Relaxed structures: Sr2GaAl7

One point defect at a time was put into Sr2GaAl7: Al vacancy (site 4 of 5); Al-on-Ga antisite. The perfect cell has 40 atoms. Its lattice was held, and the atoms relaxed.

Sr2GaAl7 (P-4m2), relaxed in r2SCAN (our DFT code):
{"group": "P-4m2", "cell": {"a": 4.453, "c": 11.141}, "sites": [["Al", "1b", 0.5, 0.5, 0], ["Al", "1c", 0.5, 0.5, 0.5], ["Al", "1d", 0, 0, 0.5], ["Al", "2g", 0, 0.5, 0.6348], ["Al", "2g", 0, 0.5, 0.8694], ["Ga", "1a", 0, 0, 0], ["Sr", "2g", 0, 0.5, 0.2471]]}

Sr2GaAl7 (P-4m2), relaxed in BEEF-vdW (VASP):
{"group": "P-4m2", "cell": {"a": 4.469, "c": 11.164}, "sites": [["Al", "1b", 0.5, 0.5, 0], ["Al", "1c", 0.5, 0.5, 0.5], ["Al", "1d", 0, 0, 0.5], ["Al", "2g", 0, 0.5, 0.6344], ["Al", "2g", 0, 0.5, 0.8681], ["Ga", "1a", 0, 0, 0], ["Sr", "2g", 0, 0.5, 0.2491]]}

Sr2GaAl7 (P-4m2), relaxed in r2SCAN+SOC (our DFT code):
{"group": "P-4m2", "cell": {"a": 4.453, "c": 11.141}, "sites": [["Al", "1b", 0.5, 0.5, 0], ["Al", "1c", 0.5, 0.5, 0.5], ["Al", "1d", 0, 0, 0.5], ["Al", "2g", 0, 0.5, 0.6348], ["Al", "2g", 0, 0.5, 0.8694], ["Ga", "1a", 0, 0, 0], ["Sr", "2g", 0, 0.5, 0.2471]]}

A neutral Al vacancy (site 4 of 5) in Sr2GaAl7 (P-4m2), 40-atom cell, relaxed in r2SCAN (our DFT code):
39
Lattice="0 8.9067 0 -8.9067 0 0 4.4533 4.4533 11.1408" pbc="T T T"
Al -6.686 4.449 1.46
Al -2.221 4.449 1.46
Al -6.686 8.911 1.46
Al -2.221 8.911 1.46
Sr 0 2.227 2.74
Sr -4.453 6.68 2.682
Sr -4.453 2.227 2.764
Sr 0 6.68 2.76
Al -6.709 4.427 4.086
Al -2.198 4.427 4.086
Al -6.709 8.933 4.086
Al -2.198 8.933 4.086
Al -6.675 6.68 5.55
Al -2.231 6.68 5.55
Al -4.453 4.458 5.55
Al -4.453 8.902 5.55
Al 0 4.321 5.656
Al 0 9.039 5.656
Al -2.097 11.133 5.655
Al 2.097 11.133 5.655
Al 0 6.68 7.039
Al -4.453 11.133 7.04
Al -4.453 6.68 7.064
Sr -2.221 4.447 8.385
Sr 2.221 4.447 8.385
Sr -2.221 8.913 8.385
Sr 2.221 8.913 8.385
Al 0 11.133 9.565
Al -4.453 6.68 9.669
Al 0 6.68 9.682
Al -4.453 11.133 9.686
Ga -4.453 4.459 11.133
Al -2.228 6.68 11.137
Al 2.228 6.68 11.137
Ga -4.453 8.901 11.133
Ga 0 8.937 11.132
Al -2.191 11.133 11.127
Al 2.191 11.133 11.127
Ga 0 13.33 11.132

A neutral Al vacancy (site 4 of 5) in Sr2GaAl7 (P-4m2), 40-atom cell, relaxed in PBEsol (our DFT code):
39
Lattice="0 8.8295 0 -8.8295 0 0 4.4148 4.4148 11.1047" pbc="T T T"
Ga 0 0.005 0.004
Al -6.62 2.207 0.006
Al -2.209 2.207 0.006
Ga 0 4.41 0.004
Al -6.615 4.424 1.461
Al -2.214 4.424 1.461
Al -6.615 8.821 1.461
Al -2.214 8.821 1.461
Sr 0 2.207 2.73
Sr -4.415 6.622 2.706
Sr 0 6.622 2.748
Sr -4.415 2.207 2.761
Al -6.66 4.378 4.074
Al -2.169 4.378 4.074
Al -6.66 8.866 4.074
Al -2.169 8.866 4.074
Al -4.415 4.413 5.532
Al -6.621 6.622 5.53
Al -2.208 6.622 5.53
Al -4.415 8.832 5.532
Al 0 4.247 5.687
Al 0 8.997 5.687
Al -2.049 11.037 5.685
Al 2.049 11.037 5.685
Al -4.415 6.622 7.048
Al 0 6.622 7.027
Al -4.415 11.037 7.037
Sr -2.224 4.43 8.361
Sr 2.224 4.43 8.361
Sr -2.224 8.814 8.361
Sr 2.224 8.814 8.361
Al 0 11.037 9.332
Al -4.415 6.622 9.641
Al 0 6.622 9.647
Al -4.415 11.037 9.664
Ga 0 8.9 11.058
Al -2.116 11.037 11.053
Al 2.116 11.037 11.053
Ga 0 13.173 11.058

A neutral Al vacancy (site 4 of 5) in Sr2GaAl7 (P-4m2), 40-atom cell, relaxed in BEEF-vdW (VASP):
39
Lattice="0 8.9386 0 -8.9386 0 0 4.4693 4.4693 11.1638" pbc="T T T"
Al -6.699 2.235 0.002
Al -2.24 2.235 0.002
Ga 0 4.47 0
Ga 0 8.938 0
Al -6.703 4.471 1.474
Al -2.236 4.471 1.474
Al -6.703 8.937 1.474
Al -2.236 8.937 1.474
Sr -4.469 6.704 2.713
Sr -4.469 2.235 2.795
Sr 0 2.235 2.757
Sr 0 6.704 2.79
Al -6.737 4.438 4.102
Al -2.202 4.438 4.102
Al -6.737 8.97 4.102
Al -2.202 8.97 4.102
Al -4.469 4.474 5.559
Al -6.698 6.704 5.558
Al -2.24 6.704 5.558
Al -4.469 8.934 5.559
Al 0 4.304 5.699
Al 0 9.104 5.699
Al -2.075 11.173 5.697
Al 2.075 11.173 5.697
Al 0 6.704 7.045
Al -4.469 11.173 7.049
Al -4.469 6.704 7.079
Sr -2.244 4.477 8.389
Sr 2.244 4.477 8.389
Sr -2.244 8.931 8.389
Sr 2.244 8.931 8.389
Al 0 11.173 9.466
Al -4.469 6.704 9.689
Al 0 6.704 9.686
Al -4.469 11.173 9.693
Ga 0 8.989 11.133
Al -2.18 11.173 11.132
Al 2.18 11.173 11.132
Ga 0 13.358 11.133

A neutral Al vacancy (site 4 of 5) in Sr2GaAl7 (P-4m2), 40-atom cell, relaxed in r2SCAN+SOC (our DFT code):
39
Lattice="0 8.9068 0 -8.9068 0 0 4.4534 4.4534 11.1414" pbc="T T T"
Al -6.686 4.449 1.46
Al -2.221 4.449 1.46
Al -6.686 8.911 1.46
Al -2.221 8.911 1.46
Sr 0 2.227 2.74
Sr -4.453 6.68 2.682
Sr -4.453 2.227 2.764
Sr 0 6.68 2.76
Al -6.709 4.427 4.086
Al -2.198 4.427 4.086
Al -6.709 8.933 4.086
Al -2.198 8.933 4.086
Al -6.675 6.68 5.55
Al -2.231 6.68 5.55
Al -4.453 4.458 5.551
Al -4.453 8.902 5.551
Al 0 4.321 5.656
Al 0 9.039 5.656
Al -2.098 11.133 5.655
Al 2.098 11.133 5.655
Al 0 6.68 7.039
Al -4.453 11.133 7.041
Al -4.453 6.68 7.064
Sr -2.221 4.447 8.386
Sr 2.221 4.447 8.386
Sr -2.221 8.913 8.386
Sr 2.221 8.913 8.386
Al 0 11.133 9.565
Al -4.453 6.68 9.67
Al 0 6.68 9.682
Al -4.453 11.133 9.687
Ga -4.453 4.459 11.134
Al -2.228 6.68 11.138
Al 2.228 6.68 11.138
Ga -4.453 8.901 11.134
Ga 0 8.937 11.133
Al -2.191 11.133 11.128
Al 2.191 11.133 11.128
Ga 0 13.33 11.133

A neutral Al-on-Ga antisite in Sr2GaAl7 (P-4m2), 40-atom cell, relaxed in r2SCAN (our DFT code):
{"group": "I-4m2", "cell": {"a": 8.907, "c": 22.282}, "sites": [["Al", "2a", 0, 0, 0], ["Al", "2c", 0, 0.5, 0.25], ["Al", "2d", 0, 0.5, 0.75], ["Al", "4e", 0, 0, 0.2505], ["Al", "8g", 0.2471, 0.2471, 0], ["Al", "8h", 0.2495, 0.2505, 0.25], ["Al", "8i", 0, 0.25, 0.8167], ["Al", "8i", 0, 0.2503, 0.3178], ["Al", "8i", 0, 0.2505, 0.4354], ["Al", "8i", 0, 0.2509, 0.9334], ["Ga", "2b", 0, 0, 0.5], ["Ga", "4f", 0, 0.5, 0.5004], ["Sr", "8i", 0, 0.2493, 0.6233], ["Sr", "8i", 0, 0.2502, 0.1242]]}

A neutral Al-on-Ga antisite in Sr2GaAl7 (P-4m2), 40-atom cell, relaxed in PBEsol (our DFT code):
{"group": "I-4m2", "cell": {"a": 8.83, "c": 22.209}, "sites": [["Al", "2a", 0, 0, 0], ["Al", "2c", 0, 0.5, 0.25], ["Al", "2d", 0, 0.5, 0.75], ["Al", "4e", 0, 0, 0.2506], ["Al", "8g", 0.2472, 0.2472, 0], ["Al", "8h", 0.2494, 0.2506, 0.25], ["Al", "8i", 0, 0.25, 0.8171], ["Al", "8i", 0, 0.2504, 0.3183], ["Al", "8i", 0, 0.2504, 0.435], ["Al", "8i", 0, 0.2511, 0.933], ["Ga", "2b", 0, 0, 0.5], ["Ga", "4f", 0, 0.5, 0.5004], ["Sr", "8i", 0, 0.2494, 0.6236], ["Sr", "8i", 0, 0.2501, 0.1243]]}

A neutral Al-on-Ga antisite in Sr2GaAl7 (P-4m2), 40-atom cell, relaxed in BEEF-vdW (VASP):
{"group": "I-4m2", "cell": {"a": 8.939, "c": 22.328}, "sites": [["Al", "2a", 0, 0, 0], ["Al", "2c", 0, 0.5, 0.25], ["Al", "2d", 0, 0.5, 0.75], ["Al", "4e", 0, 0, 0.2506], ["Al", "8g", 0.247, 0.247, 0], ["Al", "8h", 0.2493, 0.2507, 0.25], ["Al", "8i", 0, 0.2496, 0.9329], ["Al", "8i", 0, 0.2498, 0.8166], ["Al", "8i", 0, 0.2504, 0.3178], ["Al", "8i", 0, 0.2507, 0.4349], ["Ga", "2b", 0, 0, 0.5], ["Ga", "4f", 0, 0.5, 0.5007], ["Sr", "8i", 0, 0.2496, 0.6242], ["Sr", "8i", 0, 0.2499, 0.1249]]}

A neutral Al-on-Ga antisite in Sr2GaAl7 (P-4m2), 40-atom cell, relaxed in r2SCAN+SOC (our DFT code):
{"group": "I-4m2", "cell": {"a": 8.907, "c": 22.283}, "sites": [["Al", "2a", 0, 0, 0], ["Al", "2c", 0, 0.5, 0.25], ["Al", "2d", 0, 0.5, 0.75], ["Al", "4e", 0, 0, 0.2505], ["Al", "8g", 0.2471, 0.2471, 0], ["Al", "8h", 0.2495, 0.2505, 0.25], ["Al", "8i", 0, 0.25, 0.8167], ["Al", "8i", 0, 0.2503, 0.3178], ["Al", "8i", 0, 0.2505, 0.4354], ["Al", "8i", 0, 0.2509, 0.9335], ["Ga", "2b", 0, 0, 0.5], ["Ga", "4f", 0, 0.5, 0.5004], ["Sr", "8i", 0, 0.2493, 0.6233], ["Sr", "8i", 0, 0.2502, 0.1242]]}
